Monoclinic Nb2TiVSe8 from first principles

This crystal was derived from Nb2TiVO8 (C2/m; itself made from VO2 by substitution) by replacing O by Se.

VASP relaxed the cell in PBEsol, with PBE PAW potentials (Ti_sv, V_sv, Se, Nb_sv), a 520 eV cutoff, Gaussian smearing of 0.1 eV.

Computing times, on virtual CPUs of a shared server
Method | k-points | One run
PBEsol (VASP) | 5×5×5 | 3.7 min on 8 CPUs
One run is the wall time to compute the 12-atom cell from scratch, at fixed geometry with those k-points, plus any analysis of its bands, orbitals and charges, which differs between methods.

The density of states is a broadened average over interpolated bands, and can be 20% or more from the value at the Fermi level itself. The spins were started parallel, and another order may lie lower.

data_Nb2TiVSe8
_symmetry_space_group_name_H-M 'C2/m'
_symmetry_Int_Tables_number 12
_cell_length_a 11.209
_cell_length_b 6.826
_cell_length_c 6.407
_cell_angle_alpha 90
_cell_angle_beta 90.61
_cell_angle_gamma 90
loop_
_atom_site_label
_atom_site_fract_x
_atom_site_fract_y
_atom_site_fract_z
Se1 0.1066 0 0.6559
Se2 0.3952 0 0.3506
Se3 0.1381 0.2469 0.1466
Ti1 0 0.5 0
V1 0 0 0
Nb1 0.25 0.25 0.5

Property | PBEsol
Formation energy (eV/atom) | −0.757
Spin moment per atom (μB) | 0.18
Volume per atom (Å³) | 20.42
Density of states within 0.4 eV of E_F (states/eV per atom) | 0.60

It has no band gap in PBEsol, and the states at the Fermi level are mainly Nb d, V d and Se p.